Relaxed structures: TiAsI

Sheets with different numbers of (0001) layers were taken from layered TiAsI, stacked as in the bulk. Indices refer to the conventional cell of the ordered crystal (P3m1). Each sheet stands free in vacuum, and its atoms and in-plane lattice relaxed.

TiAsI (P3m1), relaxed in rev-vdW-DF2 (VASP):
{"group": "P3m1", "cell": {"a": 3.742, "c": 6.242}, "sites": [["As", "1c", "2/3", "1/3", 0.7618], ["I", "1b", "1/3", "2/3", 0.2724], ["Ti", "1a", 0, 0, 0.9658]]}

A sheet of TiAsI (P3m1), 1 layer, relaxed in rev-vdW-DF2 (VASP):
3
Lattice="3.7537 0 0 -1.8769 3.2508 0 0 0 16.1879" pbc="T T F"
I 0 2.167 6.498
Ti 0 0 8.43
As 1.877 1.084 9.674

A sheet of TiAsI (P3m1), 2 layers, relaxed in rev-vdW-DF2 (VASP):
6
Lattice="3.7475 0 0 -1.8738 3.2455 0 0 0 22.4342" pbc="T T F"
I 0 2.164 6.472
Ti 0 0 8.398
As 1.874 1.082 9.663
I 0 2.164 12.767
Ti 0 0 14.696
As 1.874 1.082 15.947
